Crystal record: AlP3N4 (Imm2)

This crystal was derived from AlB3N4 (Imm2; itself made from BN by substitution) by replacing B by P.

Method
The geometry is from PBE+D3(BJ) (our DFT code, 420 eV cutoff) under symmetry constraints.

Computing times, on virtual CPUs of a shared Intel Xeon (Granite Rapids) server
Method | k-points | One run
PBE+D3(BJ) (our DFT code) | 13×13×13 | 4 min on 2 CPUs
r2SCAN (our DFT code) | 13×13×13 | 5.5 min on 1 CPU
One run is the wall time to compute the 8-atom cell from scratch, at fixed geometry with those k-points, plus any analysis of its bands, orbitals and charges, which differs between methods.

An atom moved by 1.0 Å as the cell relaxed, so its bonds may not be those that it was built with. The cell's proportions changed by 25% as it relaxed. A machine-learned potential finds that this structure, once disturbed, distorts and gains at least 273 meV per atom. The density of states is a broadened average over interpolated bands, and can be 20% or more from the value at the Fermi level itself. The formation energy's elemental references include orthorhombic P.

Structure
data_AlP3N4
_symmetry_space_group_name_H-M 'Imm2'
_symmetry_Int_Tables_number 44
_cell_length_a 3.255
_cell_length_b 13.206
_cell_length_c 4.659
_cell_angle_alpha 90
_cell_angle_beta 90
_cell_angle_gamma 90
loop_
_atom_site_label
_atom_site_fract_x
_atom_site_fract_y
_atom_site_fract_z
P1 0 0 0.8426
P2 0 0.3001 0.8478
N1 0 0.5 0.4497
N2 0 0.2494 0.5032
N3 0 0 0.5008
Al1 0.5 0 0.3381

Properties
Formation energy (eV/atom): PBE+D3(BJ) gives 0.056
Volume per atom (Å³): PBE+D3(BJ) gives 12.52
Density of states at E_F (states/eV per atom): PBE+D3(BJ) gives 0.23

It has no band gap in PBE+D3(BJ), and the states at the Fermi level are mainly P p and N p. In VASP, PBE+D3(BJ) gives a formation energy of 0.015 eV/atom.

Stability
In PBE+D3(BJ) it is unstable against its elements.